Relaxed structures: NiTi

Hydrostatic pressure was applied to NiTi. The atoms and the lattice relaxed at each pressure.

NiTi (P31m), at 2 GPa, spin-polarized, relaxed in PBEsol (VASP):
{"group": "P31m", "cell": {"a": 7.138, "c": 5.259}, "sites": [["Ni", "1a", 0, 0, 0.5379], ["Ni", "2b", "1/3", "2/3", 0.3667], ["Ni", "3c", 0, 0.3584, 0.0873], ["Ni", "3c", 0, 0.6879, 0.8109], ["Ti", "1a", 0, 0, 0.9954], ["Ti", "2b", "1/3", "2/3", 0.9026], ["Ti", "3c", 0, 0.3425, 0.5938], ["Ti", "3c", 0, 0.6804, 0.2921]]}

NiTi (P31m), at 4 GPa, spin-polarized, relaxed in PBEsol (VASP):
{"group": "P31m", "cell": {"a": 7.116, "c": 5.233}, "sites": [["Ni", "1a", 0, 0, 0.5388], ["Ni", "2b", "1/3", "2/3", 0.3663], ["Ni", "3c", 0, 0.3583, 0.087], ["Ni", "3c", 0, 0.6881, 0.8111], ["Ti", "1a", 0, 0, 0.9982], ["Ti", "2b", "1/3", "2/3", 0.9008], ["Ti", "3c", 0, 0.3426, 0.5934], ["Ti", "3c", 0, 0.6804, 0.2929]]}

NiTi (P31m), at 8 GPa, spin-polarized, relaxed in PBEsol (VASP):
{"group": "P31m", "cell": {"a": 7.072, "c": 5.187}, "sites": [["Ni", "1a", 0, 0, 0.5401], ["Ni", "2b", "1/3", "2/3", 0.3656], ["Ni", "3c", 0, 0.3581, 0.0867], ["Ni", "3c", 0, 0.6882, 0.8115], ["Ti", "1a", 0, 0, 0.0025], ["Ti", "2b", "1/3", "2/3", 0.8975], ["Ti", "3c", 0, 0.3428, 0.5927], ["Ti", "3c", 0, 0.6804, 0.2942]]}
